Trigonal BaSrF2I2 from first principles

BaSrF2I2 was built from BaSrF2Cl2 (R-3m; itself made from SrF2 by substitution) by replacing Cl by I.

How was it computed?
The geometry is from PBEsol (VASP, 520 eV cutoff) under symmetry constraints. Single-point runs followed with all-electron revPBE (FLEUR). Values from the machine-learned potential PET-MAD-S 1.6 follow a separate relaxation.

Computing times, on virtual CPUs of a shared server
Method | k-points | One run
PBEsol (VASP) | 7×7×7 | not given
revPBE (FLEUR) | 7×7×7 | 2.7 min on 4 CPUs
PET-MAD-S 1.6 | n/a | under 1 s on 1 CPU
One run is the wall time to compute the 6-atom cell from scratch, at fixed geometry with those k-points, plus any analysis of its bands, orbitals and charges, which differs between methods.

The cell's proportions changed by 30% as it relaxed. Spin-orbit coupling is left out of the properties listed below, though the crystal holds I. The formation energy's elemental references include the I2 molecule.

Where are the atoms?
The crystal is trigonal, R-3m (No. 166, hexagonal axes), with a = 4.261 Å, c = 36.164 Å. Its sites are F 6c (0, 0, 0.1460); I 6c (0, 0, 0.3953); Sr 3b (0, 0, 1/2); Ba 3a (0, 0, 0). Ba has 6 I at 3.33 Å; Sr has 6 F at 2.57 Å.

What does the calculation predict?
Property | Method and value
Band gap (eV) | PBEsol gives 2.14, revPBE gives 2.41
Formation energy (eV/atom) | PBEsol gives −2.672, PET-MAD-S 1.6 gives −2.942
Volume per atom (Å³) | PBEsol gives 31.59, PET-MAD-S 1.6 gives 32.05
Bulk modulus (GPa) | PET-MAD-S 1.6 gives 16
Harmonic-mean electron mass (m_e) | PBEsol gives 0.726
Harmonic-mean hole mass (m_e) | PBEsol gives 0.75

In PBEsol the gap is indirect; the valence edge is mainly I p; the conduction edge is mainly Ba d. Local-orbital vdW-DF-C09 in the program SIESTA disagrees on the volume per atom, giving 29.19 Å³.

What is known of its stability?
At 0 K, PET-MAD-S 1.6 finds no imaginary vibration in a supercell of 24 atoms.